Relaxed structures: PtNi3Si4

Biaxial strain was applied to PtNi3Si4 in the (010) plane. Positive strain is tensile. Indices refer to the conventional cell of the ordered crystal (Pm). The atoms and the rest of the lattice relaxed, so that the only stress is the imposed one.

PtNi3Si4 (Pm), relaxed in PBE (VASP):
{"group": "Pm", "cell": {"a": 5.288, "b": 3.42, "c": 5.765, "beta": 90.21}, "sites": [["Ni", "1a", 0.5045, 0, 0.3142], ["Ni", "1b", 0.4895, 0.5, 0.6903], ["Ni", "1b", 0.9957, 0.5, 0.8039], ["Pt", "1a", 0.0042, 0, 0.1877], ["Si", "1a", 0.1871, 0, 0.5929], ["Si", "1a", 0.6732, 0, 0.9048], ["Si", "1b", 0.3347, 0.5, 0.0737], ["Si", "1b", 0.811, 0.5, 0.4324]]}

PtNi3Si4 (Pm), -1.2% biaxial strain in the (010) plane, relaxed in PBE (VASP):
{"group": "Pm", "cell": {"a": 5.225, "b": 3.474, "c": 5.696, "beta": 90.21}, "sites": [["Ni", "1a", 0.5055, 0, 0.3149], ["Ni", "1b", 0.4884, 0.5, 0.69], ["Ni", "1b", 0.9946, 0.5, 0.8047], ["Pt", "1a", 0.0051, 0, 0.1871], ["Si", "1a", 0.1865, 0, 0.597], ["Si", "1a", 0.672, 0, 0.9002], ["Si", "1b", 0.3362, 0.5, 0.0773], ["Si", "1b", 0.8117, 0.5, 0.4288]]}

PtNi3Si4 (Pm), +1.2% biaxial strain in the (010) plane, relaxed in PBE (VASP):
{"group": "Pm", "cell": {"a": 5.351, "b": 3.372, "c": 5.835, "beta": 90.21}, "sites": [["Ni", "1a", 0.5037, 0, 0.3137], ["Ni", "1b", 0.4905, 0.5, 0.6909], ["Ni", "1b", 0.9968, 0.5, 0.803], ["Pt", "1a", 0.0033, 0, 0.1883], ["Si", "1a", 0.1879, 0, 0.5892], ["Si", "1a", 0.6743, 0, 0.9089], ["Si", "1b", 0.3334, 0.5, 0.0707], ["Si", "1b", 0.8101, 0.5, 0.4354]]}

PtNi3Si4 (Pm), +2.4% biaxial strain in the (010) plane, relaxed in PBE (VASP):
{"group": "Pm", "cell": {"a": 5.415, "b": 3.317, "c": 5.904, "beta": 90.21}, "sites": [["Ni", "1a", 0.5031, 0, 0.3134], ["Ni", "1b", 0.4913, 0.5, 0.6913], ["Ni", "1b", 0.9978, 0.5, 0.802], ["Pt", "1a", 0.0025, 0, 0.1888], ["Si", "1a", 0.1885, 0, 0.5853], ["Si", "1a", 0.6752, 0, 0.9129], ["Si", "1b", 0.3325, 0.5, 0.0678], ["Si", "1b", 0.8092, 0.5, 0.4385]]}

PtNi3Si4 (Pm), +2.4% biaxial strain in the (010) plane, other dimensions held, relaxed in PBE (VASP):
{"group": "Pm", "cell": {"a": 5.415, "b": 3.42, "c": 5.904, "beta": 90.21}, "sites": [["Ni", "1a", 0.5019, 0, 0.312], ["Ni", "1b", 0.4929, 0.5, 0.6931], ["Ni", "1b", 0.9986, 0.5, 0.8011], ["Pt", "1a", 0.0014, 0, 0.1898], ["Si", "1a", 0.1898, 0, 0.5889], ["Si", "1a", 0.6758, 0, 0.9099], ["Si", "1b", 0.3304, 0.5, 0.0709], ["Si", "1b", 0.8093, 0.5, 0.4343]]}
